Trigonal HfPt2Se3Te3 from first principles

The starting structure is that of PtSe2 (P-3m1), with 1/3 of the Pt replaced by Hf and 1/2 of the Se replaced by Te in one ordered arrangement.

Our DFT code relaxed the cell in r2SCAN+D3(BJ), with our DFT code's soft PAW datasets, plane waves to 500 eV, Gaussian smearing of 0.1 eV. That geometry also served for the hybrid HSE12+SOC (our DFT code). A copy was also relaxed with the hybrid HSE06+D3(BJ) (our DFT code) and rVV10 (our DFT code).

Computing times, on virtual CPUs of a shared AMD EPYC server
Method | k-points | One run
r2SCAN+D3(BJ) (our DFT code) | 10×10×2 | 81 s on 1 CPU
rVV10 (our DFT code) | 10×10×2 | 72 s on 1 CPU
r2SCAN (VASP) | 10×10×2 | not given
HSE12+SOC (our DFT code) | 10×10×2 | 8 min on 16 CPUs
HSE06+D3(BJ) (our DFT code) | 10×10×2 | 83 s on 8 CPUs
One run is the wall time to compute the 9-atom cell from scratch, at fixed geometry with those k-points, plus any analysis of its bands, orbitals and charges, which differs between methods.

HSE06+D3(BJ) (our DFT code): In tests on layered crystals, this functional made a layer's own lattice about 1% too small, and put the layers about 3% too close. HSE06+D3(BJ) tends to make a metal's bands too wide and its moments too large, so a GGA is often nearer to measurement. HSE12+SOC tends to make a metal's bands too wide and its moments too large, so a GGA is often nearer to measurement. HSE12 is a refit of the screened hybrid HSE06, with more exact exchange. The density of states is a broadened average over interpolated bands, and can be 20% or more from the value at the Fermi level itself.

Property | r2SCAN+D3(BJ) | HSE06+D3(BJ) | rVV10 | HSE12+SOC
Formation energy (eV/atom) | −0.596 | −0.629 | −0.468 | n/a
Volume per atom (Å³) | 24.54 | 22.48 | 25.59 | n/a
Bulk modulus (GPa) | n/a | n/a | 44 | n/a
Density of states at E_F (states/eV per atom) | 0.21 | 0.14 | 0.29 | 0.10
Shear modulus (GPa) | n/a | n/a | 26 | n/a
Highest phonon at Γ (cm⁻¹) | 225 | n/a | 205 | n/a

It has no band gap in r2SCAN+D3(BJ), and the states at the Fermi level are mainly Se p, Hf d and Te p. It has none in HSE12+SOC or HSE06+D3(BJ) either.

At 0 K, r2SCAN+D3(BJ) finds no imaginary vibration at the zone centre.

The crystal is trigonal (P3m1). Its primitive cell in POSCAR format:
HfPt2Se3Te3
1.0
3.8461 0 0
-1.9231 3.3309 0
0 0 17.237
Se Te Hf Pt
3 3 1 2
Direct
0.6667 0.3333 0.2306
0.3333 0.6667 0.0905
0.6667 0.3333 0.9472
0.6667 0.3333 0.5692
0.3333 0.6667 0.387
0.3333 0.6667 0.7777
0 0 0.6737
0 0 0.0192
0 0 0.305